Relaxed structures: Cd5STe4

Films of Cd5STe4 with (11-20) faces were cut to different thicknesses. Each has the bulk's composition, and bare surfaces. Indices refer to the conventional cell of the ordered crystal (R3m). On the cubic axes of the simpler crystal in which S and Te aren't told apart, (11-20) is of the type {110}. The in-plane lattice was held at the bulk's, and all atoms relaxed.

The (11-20) surface of Cd5STe4 (R3m), 4.6 Å film, relaxed in PBE (Quantum ESPRESSO):
20
Lattice="18.931 -0.0001 0 -1.1145 7.8776 0 0 0 15.2935" pbc="T T F"
Te 12.459 0.394 6.195
Te 4.593 1.738 6.164
Te 7.953 5.009 6.164
Te 0.122 6.348 6.16
S 15.784 3.356 6.717
Cd 10.44 5.809 7.241
Cd 14.954 1.053 7.315
Cd 7.072 2.553 7.255
Cd 2.593 7.164 7.263
Cd 18.124 3.994 7.392
Cd 18.681 0.055 7.901
Cd 3.15 3.225 8.03
Cd 14.397 4.992 7.979
Cd 6.514 6.491 8.038
Cd 10.997 1.87 8.052
S 15.227 7.295 8.577
Te 8.51 1.07 9.13
Te 0.679 2.41 9.133
Te 11.902 4.332 9.098
Te 4.036 5.677 9.13

The (11-20) surface of Cd5STe4 (R3m), 6.9 Å film, relaxed in PBE (Quantum ESPRESSO):
30
Lattice="18.931 -0.0001 0 -1.1145 7.8776 0 0 0 17.587" pbc="T T F"
Te 4.416 1.956 6.235
Te 7.804 5.176 6.238
Te -0.187 6.657 6.25
Te 12.446 0.479 6.262
S 15.655 3.415 6.677
Cd 7.07 2.553 6.92
Cd 10.46 5.773 6.911
Cd 2.477 7.238 6.927
Cd 18.049 4.06 6.987
Cd 15.064 1.006 7.13
Te 8.566 1.061 8.794
Cd 11.46 1.402 8.794
Te 0.639 2.52 8.794
Cd 3.521 2.886 8.794
Te 11.918 4.26 8.794
Cd 14.774 4.631 8.794
Te 3.987 5.744 8.794
Cd 6.884 6.099 8.794
S 15.15 7.316 8.794
Cd 17.762 7.587 8.794
Cd 15.064 1.006 10.457
Cd 18.049 4.06 10.6
Cd 7.07 2.553 10.667
Cd 10.46 5.773 10.676
Cd 2.477 7.238 10.66
S 15.655 3.415 10.91
Te 12.446 0.479 11.325
Te 7.804 5.176 11.349
Te -0.187 6.657 11.337
Te 4.416 1.956 11.352

The (11-20) surface of Cd5STe4 (R3m), 9.2 Å film, relaxed in PBE (Quantum ESPRESSO):
40
Lattice="18.931 -0.0001 0 -1.1145 7.8776 0 0 0 19.8806" pbc="T T F"
Te 4.398 1.944 6.144
Te 7.867 5.155 6.136
Te 12.492 0.468 6.191
Te -0.171 6.613 6.155
S 15.645 3.414 6.794
Cd 6.995 2.616 6.995
Cd 10.456 5.826 7.021
Cd 2.43 7.28 7.014
Cd 18.027 4.108 7.148
Cd 14.995 1.03 7.349
Cd 11.302 1.533 8.528
Cd 6.804 6.209 8.538
Cd 3.402 2.983 8.581
Cd 17.691 7.672 8.565
Cd 14.728 4.71 8.774
Te 8.469 1.133 8.872
Te 0.571 2.554 8.94
Te 11.879 4.323 8.92
Te 3.961 5.792 8.85
S 15.133 7.352 8.924
Te 0.014 6.493 10.941
Te 12.436 0.384 10.96
Te 4.518 1.853 11.03
S 15.691 3.413 10.957
Te 7.912 5.072 11.008
Cd 15.285 0.771 11.106
Cd 7.361 2.27 11.343
Cd 18.248 3.733 11.316
Cd 2.845 6.921 11.299
Cd 10.745 5.472 11.353
Cd 14.438 4.969 12.531
Cd 18.584 0.169 12.733
Cd 11.013 1.888 12.86
Cd 2.987 3.341 12.866
Cd 6.438 6.555 12.885
S 15.087 7.353 13.087
Te 8.424 1.216 13.744
Te 0.387 2.675 13.726
Te 11.935 4.406 13.689
Te 3.841 5.883 13.737
